Relaxed structures: H4NBr

Films of H4NBr with (110) faces were cut to different thicknesses. Each has the bulk's composition, and bare surfaces. The in-plane lattice was held at the bulk's, and all atoms relaxed.

H4NBr (P-43m), relaxed in r2SCAN (VASP):
{"group": "P-43m", "cell": {"a": 4.01}, "sites": [["Br", "1b", 0.5, 0.5, 0.5], ["H", "4e", 0.1487, 0.1487, 0.8513], ["N", "1a", 0, 0, 0]]}

H4NBr (P-43m), relaxed in PBE+D3 (SIESTA):
{"group": "P-43m", "cell": {"a": 3.973}, "sites": [["Br", "1b", 0.5, 0.5, 0.5], ["H", "4e", 0.1541, 0.1541, 0.8459], ["N", "1a", 0, 0, 0]]}

The (110) surface of H4NBr (P-43m), 5.6 Å film, relaxed in r2SCAN (VASP):
12
Lattice="4.0105 0 0 0 5.6717 0 0 0 17.5101" pbc="T T F"
H 0.612 2.836 6.664
Br 2.034 0 7.297
H 3.411 1.981 7.451
N 3.999 2.836 7.469
H 3.411 3.691 7.451
H 0.57 2.836 8.333
H 0.57 0 9.177
N 3.999 0 10.041
H 3.411 0.855 10.059
H 3.411 4.816 10.059
Br 2.034 2.836 10.213
H 0.612 0 10.846

The (110) surface of H4NBr (P-43m), 5.6 Å film, relaxed in PBEsol (GPAW):
12
Lattice="3.9606 0 0 0 5.6012 0 0 0 17.5101" pbc="T T F"
H 0.617 2.801 6.672
Br 2.022 0 7.317
H 3.35 1.931 7.463
N 3.946 2.801 7.483
H 3.35 3.67 7.463
H 0.576 2.801 8.359
H 0.576 0 9.151
N 3.946 0 10.028
H 3.35 0.87 10.047
H 3.35 4.731 10.047
Br 2.022 2.801 10.194
H 0.617 0 10.838

The (110) surface of H4NBr (P-43m), 5.6 Å film, relaxed in PBE+D3 (SIESTA):
12
Lattice="3.9726 0 0 0 5.6181 0 0 0 17.5101" pbc="T T F"
H 0.632 2.809 6.674
Br 2.02 0 7.276
H 3.356 1.927 7.463
N 3.958 2.809 7.49
H 3.356 3.691 7.463
H 0.582 2.809 8.378
H 0.582 0 9.132
N 3.958 0 10.02
H 3.356 0.882 10.047
H 3.356 4.736 10.047
Br 2.02 2.809 10.234
H 0.632 0 10.836

The (110) surface of H4NBr (P-43m), 8.4 Å film, relaxed in r2SCAN (VASP):
18
Lattice="4.0105 0 0 0 5.6717 0 0 0 20.3097" pbc="T T F"
H 0.568 2.836 6.579
Br 2.06 0 7.298
H 3.382 1.975 7.383
N 3.965 2.836 7.391
H 3.382 3.697 7.383
H 0.546 2.836 8.243
H 0.654 0 9.307
N 0.059 0 10.155
H 3.469 0.838 10.155
Br 1.988 2.836 10.155
H 3.469 4.834 10.155
H 0.654 0 11.002
H 0.546 2.836 12.067
H 3.382 1.975 12.927
N 3.965 2.836 12.918
H 3.382 3.697 12.927
Br 2.06 0 13.011
H 0.568 2.836 13.73

The (110) surface of H4NBr (P-43m), 8.4 Å film, relaxed in PBEsol (GPAW):
18
Lattice="3.9606 0 0 0 5.6012 0 0 0 20.3097" pbc="T T F"
H 0.578 2.801 6.616
Br 2.046 0 7.34
H 3.32 1.924 7.417
N 3.911 2.801 7.43
H 3.32 3.677 7.417
H 0.546 2.801 8.298
H 0.666 0 9.295
N 0.063 0 10.155
H 3.413 0.848 10.155
Br 1.962 2.801 10.155
H 3.413 4.753 10.155
H 0.666 0 11.015
H 0.546 2.801 12.012
H 3.32 1.924 12.892
N 3.911 2.801 12.879
H 3.32 3.677 12.892
Br 2.046 0 12.97
H 0.578 2.801 13.693

The (110) surface of H4NBr (P-43m), 8.4 Å film, relaxed in PBE+D3 (SIESTA):
18
Lattice="3.9726 0 0 0 5.6181 0 0 0 20.3097" pbc="T T F"
H 0.592 2.809 6.601
Br 2.05 0 7.307
H 3.327 1.919 7.404
N 3.923 2.809 7.421
H 3.327 3.699 7.404
H 0.553 2.809 8.299
H 0.671 0 9.285
N 0.061 0 10.155
H 3.416 0.858 10.155
Br 1.963 2.809 10.155
H 3.416 4.76 10.155
H 0.671 0 11.025
H 0.553 2.809 12.01
H 3.327 1.919 12.906
N 3.923 2.809 12.889
H 3.327 3.699 12.906
Br 2.05 0 13.003
H 0.592 2.809 13.708

The (110) surface of H4NBr (P-43m), 11.2 Å film, relaxed in r2SCAN (VASP):
24
Lattice="4.0105 0 0 0 5.6717 0 0 0 23.1094" pbc="T T F"
H 0.575 2.836 6.575
Br 2.05 0 7.263
H 3.384 1.976 7.371
N 3.968 2.836 7.384
H 3.384 3.696 7.371
H 0.544 2.836 8.239
H 0.621 0 9.244
N 0.028 0 10.093
H 3.441 0.841 10.097
Br 2.002 2.836 10.145
H 3.441 4.831 10.097
H 0.627 0 10.934
H 0.627 2.836 12.175
Br 2.002 0 12.964
H 3.441 1.995 13.013
N 0.028 2.836 13.016
H 3.441 3.677 13.013
H 0.621 2.836 13.866
H 0.544 0 14.871
N 3.968 0 15.726
H 3.384 0.86 15.738
H 3.384 4.812 15.738
Br 2.05 2.836 15.846
H 0.575 0 16.535

The (110) surface of H4NBr (P-43m), 11.2 Å film, relaxed in PBEsol (GPAW):
24
Lattice="3.9606 0 0 0 5.6012 0 0 0 23.1094" pbc="T T F"
H 0.587 2.801 6.629
Br 2.037 0 7.322
H 3.324 1.925 7.422
N 3.916 2.801 7.44
H 3.324 3.676 7.422
H 0.546 2.801 8.311
H 0.633 0 9.251
N 0.028 0 10.111
H 3.381 0.853 10.112
H 3.381 4.748 10.112
Br 1.975 2.801 10.165
H 0.632 0 10.966
H 0.632 2.801 12.143
Br 1.975 0 12.944
H 3.381 1.948 12.997
N 0.028 2.801 12.999
H 3.381 3.653 12.997
H 0.633 2.801 13.859
H 0.546 0 14.798
N 3.916 0 15.67
H 3.324 0.876 15.687
H 3.324 4.726 15.687
Br 2.037 2.801 15.787
H 0.587 0 16.48

The (110) surface of H4NBr (P-43m), 11.2 Å film, relaxed in PBE+D3 (SIESTA):
24
Lattice="3.9726 0 0 0 5.6181 0 0 0 23.1094" pbc="T T F"
H 0.602 2.809 6.619
Br 2.04 0 7.286
H 3.33 1.92 7.411
N 3.927 2.809 7.434
H 3.33 3.698 7.411
H 0.55 2.809 8.318
H 0.638 0 9.233
N 0.027 0 10.104
H 3.385 0.862 10.108
H 3.385 4.756 10.108
Br 1.981 2.809 10.171
H 0.64 0 10.969
H 0.64 2.809 12.14
Br 1.981 0 12.938
H 3.385 1.947 13.002
N 0.027 2.809 13.005
H 3.385 3.671 13.002
H 0.638 2.809 13.876
H 0.55 0 14.792
N 3.927 0 15.675
H 3.33 0.889 15.699
H 3.33 4.729 15.699
Br 2.04 2.809 15.824
H 0.602 0 16.49

The (110) surface of H4NBr (P-43m), 14.0 Å film, relaxed in r2SCAN (VASP):
30
Lattice="4.0105 0 0 0 5.6717 0 0 0 25.909" pbc="T T F"
H 0.572 2.836 6.532
Br 2.05 0 7.239
H 3.383 1.975 7.332
N 3.967 2.836 7.343
H 3.383 3.696 7.332
H 0.545 2.836 8.196
H 0.627 0 9.228
N 0.032 0 10.076
H 3.444 0.841 10.078
Br 1.996 2.836 10.108
H 3.444 4.831 10.078
H 0.628 0 10.92
H 0.591 2.836 12.112
Br 2.016 0 12.955
H 3.409 1.991 12.955
N 4.005 2.836 12.955
H 3.409 3.681 12.955
H 0.591 2.836 13.797
H 0.628 0 14.989
N 0.032 0 15.833
H 3.444 0.841 15.831
Br 1.996 2.836 15.801
H 3.444 4.831 15.831
H 0.627 0 16.681
H 0.545 2.836 17.713
H 3.383 1.975 18.577
N 3.967 2.836 18.566
H 3.383 3.696 18.577
Br 2.05 0 18.67
H 0.572 2.836 19.377

The (110) surface of H4NBr (P-43m), 14.0 Å film, relaxed in PBEsol (GPAW):
30
Lattice="3.9606 0 0 0 5.6012 0 0 0 25.909" pbc="T T F"
H 0.585 2.801 6.619
Br 2.039 0 7.322
H 3.323 1.924 7.414
N 3.915 2.801 7.431
H 3.323 3.677 7.414
H 0.547 2.801 8.301
H 0.64 0 9.257
N 0.033 0 10.115
H 3.385 0.852 10.114
H 3.385 4.749 10.114
Br 1.97 2.801 10.153
H 0.634 0 10.974
H 0.598 2.801 12.099
Br 1.988 0 12.955
H 3.348 1.943 12.955
N 3.952 2.801 12.955
H 3.348 3.658 12.955
H 0.598 2.801 13.81
H 0.634 0 14.935
N 0.033 0 15.794
H 3.385 0.852 15.795
Br 1.97 2.801 15.756
H 3.385 4.749 15.795
H 0.64 0 16.652
H 0.547 2.801 17.608
H 3.323 1.924 18.495
N 3.915 2.801 18.478
H 3.323 3.677 18.495
Br 2.039 0 18.587
H 0.585 2.801 19.29

The (110) surface of H4NBr (P-43m), 14.0 Å film, relaxed in PBE+D3 (SIESTA):
30
Lattice="3.9726 0 0 0 5.6181 0 0 0 25.909" pbc="T T F"
H 0.595 2.809 6.598
Br 2.04 0 7.283
H 3.327 1.92 7.397
N 3.924 2.809 7.416
H 3.327 3.698 7.397
H 0.552 2.809 8.297
H 0.645 0 9.241
N 0.033 0 10.11
H 3.39 0.862 10.111
H 3.39 4.756 10.111
Br 1.975 2.809 10.152
H 0.642 0 10.978
H 0.607 2.809 12.09
Br 2 0 12.955
H 3.357 1.942 12.955
N 3.967 2.809 12.955
H 3.357 3.677 12.955
H 0.607 2.809 13.819
H 0.642 0 14.931
N 0.033 0 15.799
H 3.39 0.862 15.798
Br 1.975 2.809 15.757
H 3.39 4.756 15.798
H 0.645 0 16.668
H 0.552 2.809 17.612
H 3.327 1.92 18.512
N 3.924 2.809 18.493
H 3.327 3.698 18.512
Br 2.04 0 18.627
H 0.595 2.809 19.311
